Triclinic PbGeBi2Te5 from first principles

This crystal was modelled from SnGeBi2Te5 (Cm; itself made from Ge2Sb2Te5 by substitution) by rearranging the Sn and Bi atoms into a pattern of space group P1, then replacing Sn by Pb.

Method
Structure relaxed by PBEsol in the program VASP. Also run on that structure: the hybrid HSE06@PBE (GPAW). Relaxed separately: the machine-learned potential PET-OMAD-S.

Computing times, on virtual CPUs of a shared server
Method | k-points | One run
PBEsol (VASP) | 3×3×2 | not given
GLLB-SC (GPAW) | 3×3×2 | 5 min on 2 CPUs
HSE06@PBE (GPAW) | 2×2×1 | 1.7 min on 6 CPUs
PET-OMAD-S | n/a | under 1 s on 1 CPU
One run is the wall time to compute the 18-atom cell from scratch, at fixed geometry with those k-points, plus any analysis of its bands, orbitals and charges, which differs between methods.

Spin-orbit coupling is left out of the properties listed below, though the crystal holds Bi, Pb and Te.

Structure
The crystal is triclinic (P1). Its primitive cell in POSCAR format:
PbGeBi2Te5
1.0
6.8727 -3.1143 0.0005
-0.1186 3.1518 -6.9422
6.8795 9.3569 -0.061
Ge Bi Te Pb
2 4 10 2
Direct
0.7286 0.0205 0.2577
0.236 0.0228 0.7511
0.7549 0.637 0.0445
0.2554 0.6233 0.5552
0.2303 0.1953 0.3519
0.2447 0.781 0.1597
0.4793 0.7801 0.9044
0.9884 0.7936 0.3977
0.5088 0.3824 0.6681
0.0045 0.3828 0.1835
0.0225 0.0163 0.9892
0.5156 0.013 0.4922
0.5151 0.6062 0.3019
0.0237 0.5966 0.8095
0.5061 0.188 0.1117
0.0111 0.189 0.6071
0.7283 0.2019 0.8479
0.7468 0.7702 0.6668

Stability
At 0 K, PET-OMAD-S finds no imaginary vibration in a supercell of 72 atoms.

Properties
Property | PBEsol | HSE06@PBE | PET-OMAD-S
Band gap (eV) | 0.31 | 0.56 | n/a
Formation energy (eV/atom) | −0.164 | n/a | −0.171
Volume per atom (Å³) | 32.99 | n/a | 32.93
Bulk modulus (GPa) | n/a | n/a | 29

In PBEsol the gap is indirect; the valence edge is mainly Te p.